Sn3Mn3Se2Te4 (P3m1)

This crystal was built from Mg3Cd3Se2Te4 (P3m1; itself made from CdTe by substitution) by replacing Cd by Mn, then replacing Mg by Sn.

Method
We optimised the atoms and lattice with plane-wave PBEsol in GPAW, keeping the symmetry. We then ran the hybrid HSE06 (VASP) on the result.

Computing times, on virtual CPUs of a shared Intel Xeon server
Method | k-points | One run
PBEsol (GPAW) | 8×8×2 | 4.2 min on 8 CPUs
r2SCAN (VASP) | 8×8×2 | not given
HSE06 (VASP) | 8×8×2 | not given
PBEsol+DMFT (w2dynamics) | 10×10×2 | not given
One run is the wall time to compute the 12-atom cell from scratch, at fixed geometry with those k-points, plus any analysis of its bands, orbitals and charges, which differs between methods. HSE06 (VASP) takes its exact exchange from every second k-point along each axis. DMFT's k-points and times are for primitive cells, which can have fewer atoms, and one run covers its bands and all the iterations of its loop.

An atom moved by 1.2 Å as the cell relaxed, so its bonds may not be those that it was built with. The cell's proportions changed by 29% as it relaxed. A machine-learned potential finds that this structure, once disturbed, distorts and gains at least 71 meV per atom. The formation energy's elemental references include antiferromagnetic fcc Mn. HSE06 tends to make a metal's bands too wide and its moments too large, so a GGA is often nearer to measurement. The density of states is a broadened average over interpolated bands, and can be 20% or more from the value at the Fermi level itself. The spins were started parallel, and another order may lie lower.

Properties
Formation energy (eV/atom): PBEsol gives 0.026
Spin moment per atom (μB): PBEsol gives 1.16, HSE06 gives 1.21
Volume per atom (Å³): PBEsol gives 32.88
Density of states within 0.4 eV of E_F (states/eV per atom): PBEsol gives 0.49, HSE06 gives 0.18

It has no band gap in PBEsol, and the states at the Fermi level are mainly Mn d. It has none in HSE06 either. The machine-learned potential SevenNet-0 disagrees on the formation energy, giving −0.202 eV/atom. Dynamical mean-field theory (PBEsol+DMFT in w2dynamics; U = 6 eV and J = 0.76 eV on Mn d; a static U of 3 eV on Se p and 2 eV on Te p) describes the paramagnet at 600 K. Such results depend on U and J, and some true Mott insulators stay metals. The paramagnet is a metal whose carriers scatter off the localised d electrons of Mn, so no mass enhancement is given. It has unscreened d moments of up to 4.7 μB.

Stability
At 0 K, the machine-learned potential SevenNet-0 finds a vibration that is very soft or unstable. In PBEsol it is unstable against its elements.

Structure
data_Sn3Mn3Se2Te4
_symmetry_space_group_name_H-M 'P3m1'
_symmetry_Int_Tables_number 156
_cell_length_a 4.169
_cell_length_b 4.169
_cell_length_c 26.213
_cell_angle_alpha 90
_cell_angle_beta 90
_cell_angle_gamma 120
loop_
_atom_site_label
_atom_site_fract_x
_atom_site_fract_y
_atom_site_fract_z
Sn1 0.6667 0.3333 0.1386
Sn2 0.3333 0.6667 0.334
Sn3 0.6667 0.3333 0.5198
Se1 0.3333 0.6667 0.0817
Se2 0.3333 0.6667 0.4651
Mn1 0.3333 0.6667 0.9891
Mn2 0.3333 0.6667 0.6994
Mn3 0.6667 0.3333 0.8455
Te1 0.6667 0.3333 0.2694
Te2 0.6667 0.3333 0.6577
Te3 0.3333 0.6667 0.8023
Te4 0.6667 0.3333 0.9474